Relaxed structures: Hf2ZrTiO8

In Hf2ZrTiO8, every Ti atom was replaced by Si, V, Ge or Ta. Each began in the structure of Hf2ZrTiO8, and the atoms and the lattice relaxed within its symmetry.

Hf2ZrTiO8 (Pmm2), relaxed in PBEsol (VASP):
{"group": "Pmm2", "cell": {"a": 3.936, "b": 6.329, "c": 9.433}, "sites": [["Hf", "1a", 0, 0, 0.3744], ["Hf", "1d", 0.5, 0.5, 0.8509], ["O", "1a", 0, 0, 0.5945], ["O", "1b", 0, 0.5, 0.9073], ["O", "1c", 0.5, 0, 0.4303], ["O", "1d", 0.5, 0.5, 0.0723], ["O", "2g", 0, 0.2504, 0.2563], ["O", "2h", 0.5, 0.24, 0.7407], ["Ti", "1c", 0.5, 0, 0.6386], ["Zr", "1b", 0, 0.5, 0.1374]]}

Hf2ZrTiO8 (Pmm2), relaxed in r2SCAN (VASP):
{"group": "Pmm2", "cell": {"a": 3.944, "b": 6.34, "c": 9.45}, "sites": [["Hf", "1a", 0, 0, 0.3744], ["Hf", "1d", 0.5, 0.5, 0.8507], ["O", "1a", 0, 0, 0.5943], ["O", "1b", 0, 0.5, 0.9069], ["O", "1c", 0.5, 0, 0.4305], ["O", "1d", 0.5, 0.5, 0.0722], ["O", "2g", 0, 0.25, 0.2565], ["O", "2h", 0.5, 0.2404, 0.7407], ["Ti", "1c", 0.5, 0, 0.639], ["Zr", "1b", 0, 0.5, 0.1376]]}

Hf2ZrSiO8 (Pm), unstable to distortion according to a learned potential, relaxed in PBEsol (VASP):
{"group": "Pm", "cell": {"a": 6.193, "b": 3.887, "c": 9.19, "beta": 90.15}, "sites": [["Hf", "1a", 0.9985, 0, 0.6142], ["Hf", "1b", 0.5008, 0.5, 0.1648], ["O", "1a", 0.0009, 0, 0.3909], ["O", "1a", 0.2467, 0, 0.7419], ["O", "1a", 0.4967, 0, 0.1025], ["O", "1a", 0.746, 0, 0.7365], ["O", "1b", 0.0004, 0.5, 0.5441], ["O", "1b", 0.2332, 0.5, 0.2738], ["O", "1b", 0.5051, 0.5, 0.9354], ["O", "1b", 0.7706, 0.5, 0.2718], ["Si", "1b", 0.0015, 0.5, 0.3576], ["Zr", "1a", 0.4995, 0, 0.8665]]}

Hf2ZrVO8 (Pmm2), spin-polarized, relaxed in PBEsol (VASP):
{"group": "Pmm2", "cell": {"a": 3.94, "b": 6.353, "c": 9.261}, "sites": [["Hf", "1a", 0, 0, 0.3777], ["Hf", "1d", 0.5, 0.5, 0.8467], ["O", "1a", 0, 0, 0.5995], ["O", "1b", 0, 0.5, 0.9036], ["O", "1c", 0.5, 0, 0.4347], ["O", "1d", 0.5, 0.5, 0.0713], ["O", "2g", 0, 0.2509, 0.2583], ["O", "2h", 0.5, 0.2396, 0.7357], ["V", "1c", 0.5, 0, 0.6407], ["Zr", "1b", 0, 0.5, 0.1377]]}

Hf2ZrGeO8 (Pm), relaxed in PBEsol (VASP):
{"group": "Pm", "cell": {"a": 6.3, "b": 3.919, "c": 9.322, "beta": 90.02}, "sites": [["Ge", "1b", 0.0006, 0.5, 0.3576], ["Hf", "1a", 0.9994, 0, 0.6227], ["Hf", "1b", 0.5005, 0.5, 0.1559], ["O", "1a", 0.0003, 0, 0.4002], ["O", "1a", 0.2478, 0, 0.7438], ["O", "1a", 0.4997, 0, 0.0954], ["O", "1a", 0.75, 0, 0.7428], ["O", "1b", 0.2415, 0.5, 0.2657], ["O", "1b", 0.5002, 0.5, 0.93], ["O", "1b", 0.7608, 0.5, 0.2643], ["O", "1b", 0.9997, 0.5, 0.5568], ["Zr", "1a", 0.4995, 0, 0.8648]]}

Hf2ZrGeO8 (Pm), relaxed in r2SCAN (VASP):
{"group": "Pm", "cell": {"a": 6.299, "b": 3.925, "c": 9.328, "beta": 90.09}, "sites": [["Ge", "1b", 0.0006, 0.5, 0.3581], ["Hf", "1a", 0.9994, 0, 0.6217], ["Hf", "1b", 0.5, 0.5, 0.1566], ["O", "1a", 0.0003, 0, 0.3992], ["O", "1a", 0.2478, 0, 0.7431], ["O", "1a", 0.4983, 0, 0.0964], ["O", "1a", 0.7504, 0, 0.7419], ["O", "1b", 0.241, 0.5, 0.2667], ["O", "1b", 0.5018, 0.5, 0.9303], ["O", "1b", 0.7607, 0.5, 0.2653], ["O", "1b", 0.9997, 0.5, 0.5562], ["Zr", "1a", 0.5, 0, 0.8645]]}

Hf2ZrTaO8 (Pmm2), relaxed in PBEsol (VASP):
{"group": "Pmm2", "cell": {"a": 3.989, "b": 6.332, "c": 9.602}, "sites": [["Hf", "1a", 0, 0, 0.368], ["Hf", "1d", 0.5, 0.5, 0.8603], ["O", "1a", 0, 0, 0.5887], ["O", "1b", 0, 0.5, 0.912], ["O", "1c", 0.5, 0, 0.4247], ["O", "1d", 0.5, 0.5, 0.0764], ["O", "2g", 0, 0.248, 0.2523], ["O", "2h", 0.5, 0.2426, 0.7481], ["Ta", "1c", 0.5, 0, 0.6341], ["Zr", "1b", 0, 0.5, 0.135]]}

Hf2ZrSiO8 (Pm), held on the lattice of Hf2ZrTiO8, relaxed in PBEsol (VASP):
{"group": "Pm", "cell": {"a": 6.329, "b": 3.936, "c": 9.433, "beta": 90.0}, "sites": [["Hf", "1a", 0.0001, 0, 0.6155], ["Hf", "1b", 0.4999, 0.5, 0.165], ["O", "1a", 0.2508, 0, 0.7389], ["O", "1a", 0.4998, 0, 0.1008], ["O", "1a", 0.7497, 0, 0.7392], ["O", "1a", 0.9999, 0, 0.3962], ["O", "1b", 0.2295, 0.5, 0.2715], ["O", "1b", 0.5, 0.5, 0.937], ["O", "1b", 0.7703, 0.5, 0.2715], ["O", "1b", 0.9999, 0.5, 0.5423], ["Si", "1b", 0.9999, 0.5, 0.3572], ["Zr", "1a", 0.5001, 0, 0.8648]]}
